Relaxed structures: Y3PtZn2

One point defect at a time was put into Y3PtZn2: Y vacancy (8-fold site); H interstitial. The perfect cell has 36 atoms. Its lattice was held, and the atoms relaxed.

A neutral Y vacancy (8-fold site) in Y3PtZn2 (P-3m1), 36-atom cell, relaxed in r2SCAN:
{"group": "P31m", "cell": {"a": 8.616, "c": 12.284}, "sites": [["Pt", "1a", 0, 0, 0.2232], ["Pt", "1a", 0, 0, 0.7434], ["Pt", "2b", "1/3", "2/3", 0.2593], ["Pt", "2b", "1/3", "2/3", 0.7495], ["Y", "1a", 0, 0, 0.5044], ["Y", "2b", "1/3", "2/3", 0], ["Y", "2b", "1/3", "2/3", 0.502], ["Y", "3c", 0, 0.3322, 0.6754], ["Y", "3c", 0, 0.3503, 0.1731], ["Y", "3c", 0, 0.6637, 0.8309], ["Y", "3c", 0, 0.6798, 0.3256], ["Zn", "3c", 0, 0.2962, 0.938], ["Zn", "3c", 0, 0.3419, 0.4281], ["Zn", "3c", 0, 0.6647, 0.5731], ["Zn", "3c", 0, 0.7531, 0.064]]}

A neutral H interstitial in Y3PtZn2 (P-3m1), 36-atom cell, relaxed in r2SCAN:
37
Lattice="7.4614 -4.3079 0 0 -8.6157 0 0 0 -12.2839" pbc="T T T"
Y 4.99 -8.626 -12.268
Y 2.505 -4.318 -12.268
Zn 5.011 -11.501 -11.378
Zn 2.484 -7.193 -11.378
Zn 0.017 -2.872 -11.386
Y 4.983 -5.768 -10.165
Y 0.017 -5.718 -10.166
Y 2.512 -1.461 -10.165
Pt 0.017 -0.09 -9.285
Pt 4.987 -8.63 -9.18
Pt 2.508 -4.323 -9.18
H 0.017 -7.265 -8.23
Y 2.521 -7.18 -8.244
Y 0.017 -2.892 -8.243
Y 4.974 -2.873 -8.244
Zn 2.497 -10.054 -7.028
Zn 4.998 -5.746 -7.028
Zn 0.017 -5.678 -6.935
Y 4.972 -8.609 -6.116
Y 2.522 -4.302 -6.116
Y 0.017 -0.012 -6.088
Zn 5.014 -11.482 -5.24
Zn 2.481 -7.174 -5.24
Zn 0.017 -2.882 -5.236
Y 2.507 -10.059 -4.008
Y 4.988 -5.751 -4.008
Y 0.017 -5.741 -3.98
Pt 0.017 -8.622 -3.092
Pt 4.995 -8.619 -3.04
Pt 2.499 -4.311 -3.04
Y 2.507 -7.193 -2.106
Y 0.017 -2.873 -2.098
Y 4.988 -2.885 -2.106
Zn 0.017 -5.75 -0.866
Zn 4.986 -5.76 -0.882
Zn 2.509 -1.452 -0.882
Y 0.017 -0.012 -0.019

A neutral H interstitial in Y3PtZn2 (P-3m1), 36-atom cell, relaxed in PBEsol:
37
Lattice="7.3857 -4.2641 0 0 -8.5283 0 0 0 -12.1432" pbc="T T T"
Y 4.946 -8.536 -12.123
Y 2.473 -4.271 -12.123
Zn 4.966 -11.39 -11.246
Zn 2.452 -7.126 -11.246
Zn 0.017 -2.815 -11.231
Y 0.017 -5.658 -10.052
Y 4.921 -5.711 -10.054
Y 2.498 -1.447 -10.054
Pt 0.016 -0.12 -9.213
Pt 4.938 -8.538 -9.067
Pt 2.481 -4.274 -9.066
Y 4.932 -11.371 -8.143
H 0.017 -7.207 -8.142
Y 2.487 -7.107 -8.143
Y 0.017 -2.866 -8.138
Zn 2.474 -9.952 -6.954
Zn 4.945 -5.688 -6.953
Zn 0.017 -5.622 -6.857
Y 4.92 -8.521 -6.043
Y 2.499 -4.257 -6.043
Y 0.017 -0.011 -6.026
Zn 4.966 -11.365 -5.174
Zn 2.453 -7.101 -5.174
Zn 0.017 -2.854 -5.168
Y 2.479 -9.956 -3.968
Y 4.94 -5.692 -3.968
Y 0.016 -5.679 -3.937
Pt 0.017 -8.532 -3.065
Pt 4.946 -8.531 -3.002
Pt 2.473 -4.267 -3.001
Y 2.484 -7.118 -2.077
Y 4.934 -2.854 -2.077
Y 0.017 -2.843 -2.063
Zn 2.488 -9.961 -0.874
Zn 0.017 -5.693 -0.861
Zn 4.931 -5.697 -0.874
Y 0.016 -0.012 -0.034
